Relaxed structures: Zr2TiPdSi4

The amount of Ge in Zr2TiPdSi4 was varied, by putting it in place of one Si atom (next to 2 Pd, 5 Si, 2 Ti and 3 Zr) in cells of 32, 16 and 8 atoms. In each cell the atoms and the lattice relaxed.

Zr2TiPdSi4 (Pm), relaxed in r2SCAN (VASP):
{"group": "Pm", "cell": {"a": 5.298, "b": 3.734, "c": 6.597, "beta": 95.83}, "sites": [["Pd", "1a", 0.6869, 0, 0.6446], ["Si", "1a", 0.1805, 0, 0.5922], ["Si", "1a", 0.3436, 0, 0.0434], ["Si", "1b", 0.5873, 0.5, 0.9032], ["Si", "1b", 0.8819, 0.5, 0.4642], ["Ti", "1b", 0.0842, 0.5, 0.8453], ["Zr", "1a", 0.8664, 0, 0.1601], ["Zr", "1b", 0.3691, 0.5, 0.347]]}

Zr2TiPdSi4 (Pm), relaxed in PBEsol (VASP):
{"group": "Pm", "cell": {"a": 5.297, "b": 3.73, "c": 6.455, "beta": 96.96}, "sites": [["Pd", "1a", 0.6949, 0, 0.6458], ["Si", "1a", 0.1967, 0, 0.6031], ["Si", "1a", 0.3375, 0, 0.0439], ["Si", "1b", 0.5779, 0.5, 0.8907], ["Si", "1b", 0.8869, 0.5, 0.4616], ["Ti", "1b", 0.0761, 0.5, 0.8481], ["Zr", "1a", 0.859, 0, 0.1559], ["Zr", "1b", 0.3709, 0.5, 0.3509]]}

Zr2TiPdSi4 (Pm), relaxed in TPSS (VASP):
{"group": "Pm", "cell": {"a": 5.317, "b": 3.744, "c": 6.473, "beta": 96.85}, "sites": [["Pd", "1a", 0.6936, 0, 0.647], ["Si", "1a", 0.1928, 0, 0.601], ["Si", "1a", 0.3393, 0, 0.042], ["Si", "1b", 0.5776, 0.5, 0.8935], ["Si", "1b", 0.8881, 0.5, 0.4622], ["Ti", "1b", 0.0763, 0.5, 0.848], ["Zr", "1a", 0.8605, 0, 0.1564], ["Zr", "1b", 0.3718, 0.5, 0.35]]}

Ge substituting for Si (next to 2 Pd, 5 Si, 2 Ti and 3 Zr) in Zr2TiPdSi4 (Pm), 6.25% Ge, relaxed in r2SCAN (VASP):
32
Lattice="-4.9619 0 6.3405 5.6368 0 6.8704 5.2994 7.4751 0.2649" pbc="T T T"
Pd -1.582 0 2.256
Pd 3.744 3.728 2.521
Ge 1.185 0 2.71
Si 1.077 3.73 2.75
Si -0.464 1.875 3.506
Si 4.835 5.6 3.771
Zr 2.179 1.884 4.43
Zr 2.17 5.596 4.41
Zr 7.478 5.592 4.695
Zr -0.431 0 5.522
Zr -0.424 3.73 5.519
Zr 4.875 3.745 5.784
Si -3.159 0 6.127
Si 2.138 0 6.405
Si 2.143 3.745 6.415
Si 7.442 3.73 6.68
Si -1.816 1.86 7.133
Si 3.482 1.868 7.391
Si 3.483 5.615 7.398
Ti 0.826 5.601 7.643
Ti 0.842 1.876 7.653
Si 8.782 5.607 7.656
Ti 6.125 1.874 7.908
Ti 6.141 5.599 7.918
Pd -1.118 0 8.875
Pd 4.082 3.747 9.126
Si 1.437 0 9.356
Si 1.414 3.746 9.356
Si -0.107 1.882 10.122
Si 5.192 5.593 10.387
Zr 2.508 1.879 11.016
Zr -0.089 0 12.113

Ge substituting for Si (next to 2 Pd, 5 Si, 2 Ti and 3 Zr) in Zr2TiPdSi4 (Pm), 6.25% Ge, relaxed in PBEsol (VASP):
32
Lattice="-4.9009 0 6.1585 5.6855 0 6.7655 5.2932 7.4694 0.3035" pbc="T T T"
Pd -1.509 0 2.195
Pd 3.801 3.724 2.49
Ge 1.249 0 2.628
Si 1.178 3.726 2.634
Si -0.41 1.883 3.445
Si 4.883 5.586 3.748
Zr 2.221 1.885 4.332
Zr 2.211 5.592 4.302
Zr 7.514 5.584 4.636
Zr -0.418 0 5.412
Zr -0.411 3.735 5.417
Zr 4.882 3.735 5.721
Si -3.131 0 5.951
Si 2.158 0 6.279
Si 2.164 3.745 6.289
Si 7.458 3.725 6.593
Si -1.789 1.86 7.023
Si 3.5 1.865 7.336
Si 3.504 5.609 7.326
Ti 0.863 1.875 7.468
Ti 0.855 5.603 7.466
Si 8.793 5.604 7.639
Ti 6.148 1.866 7.769
Ti 6.156 5.595 7.772
Pd -1.021 0 8.66
Pd 4.193 3.746 8.952
Si 1.584 0 9.092
Si 1.57 3.743 9.096
Si 0.001 1.877 9.909
Si 5.294 5.592 10.213
Zr 2.603 1.878 10.764
Zr -0.022 0 11.869

Ge substituting for Si (next to 2 Pd, 5 Si, 2 Ti and 3 Zr) in Zr2TiPdSi4 (Pm), 12.5% Ge, relaxed in r2SCAN (VASP):
16
Lattice="-5.3053 -3.7429 -0.2583 5.3053 -3.7429 0.2583 0.3289 -3.7429 6.6201" pbc="T T T"
Si -2.155 -5.615 0.521
Si 3.15 -5.613 0.78
Ti 0.495 -5.609 1.043
Ti 0.495 -1.877 1.043
Pd -1.6 -7.486 2.262
Pd -1.48 -3.743 2.261
Ge 1.169 -7.486 2.721
Si 1.076 -3.743 2.769
Si -0.47 -5.619 3.522
Si 4.835 -5.61 3.78
Zr -3.136 -5.622 4.181
Zr 2.169 -5.607 4.44
Zr -0.44 -7.486 5.537
Zr -0.434 -3.743 5.527
Si -3.173 -7.486 6.162
Si 2.131 -7.486 6.414

Ge substituting for Si (next to 2 Pd, 5 Si, 2 Ti and 3 Zr) in Zr2TiPdSi4 (Pm), 12.5% Ge, relaxed in PBEsol (VASP):
16
Lattice="-5.3007 -3.7405 -0.2964 5.3007 -3.7405 0.2964 0.3832 -3.7405 6.4738" pbc="T T T"
Si -2.184 -5.614 0.56
Si 3.117 -5.607 0.857
Ti 0.466 -5.61 1.006
Ti 0.466 -1.871 1.006
Pd -1.525 -7.481 2.196
Pd -1.433 -3.741 2.187
Ge 1.238 -7.481 2.632
Si 1.176 -3.741 2.647
Si -0.417 -5.607 3.455
Si 4.884 -5.615 3.751
Zr -3.09 -5.62 4.037
Zr 2.211 -5.601 4.334
Zr -0.428 -7.481 5.427
Zr -0.421 -3.741 5.424
Si -3.146 -7.481 5.987
Si 2.151 -7.481 6.286

Ge substituting for Si (next to 2 Pd, 5 Si, 2 Ti and 3 Zr) in Zr2TiPdSi4 (Pm), 25% Ge, relaxed in r2SCAN (VASP):
8
Lattice="0 -3.7533 0 -5.326 0 -0.2535 -0.3237 0 -6.6358" pbc="T T T"
Si -2.489 -1.877 -6.115
Ti -5.16 -1.877 -5.851
Pd -1.854 0 -4.375
Ge -4.494 0 -4.149
Si -0.82 -1.877 -3.096
Zr -3.481 -1.877 -2.427
Zr -0.777 0 -1.083
Si -3.522 0 -0.462

Ge substituting for Si (next to 2 Pd, 5 Si, 2 Ti and 3 Zr) in Zr2TiPdSi4 (Pm), 25% Ge, relaxed in PBEsol (VASP):
8
Lattice="0 -3.7517 0 -5.3191 0 -0.2815 -0.3649 0 -6.4933" pbc="T T T"
Si -2.549 -1.876 -5.939
Ti -5.216 -1.876 -5.769
Pd -1.847 0 -4.3
Ge -4.464 0 -4.127
Si -0.819 -1.876 -3.022
Zr -3.483 -1.876 -2.416
Zr -0.812 0 -1.046
Si -3.545 0 -0.479

Ge substituting for Si (next to 2 Pd, 5 Si, 2 Ti and 3 Zr) in Zr2TiPdSi4 (Pm), 25% Ge, relaxed in TPSS (VASP):
8
Lattice="0 -3.7704 0 -5.3408 0 -0.2823 -0.366 0 -6.5175" pbc="T T T"
Si -2.569 -1.885 -5.977
Ti -5.243 -1.885 -5.792
Pd -1.856 0 -4.324
Ge -4.487 0 -4.138
Si -0.816 -1.885 -3.034
Zr -3.491 -1.885 -2.414
Zr -0.811 0 -1.05
Si -3.554 0 -0.471
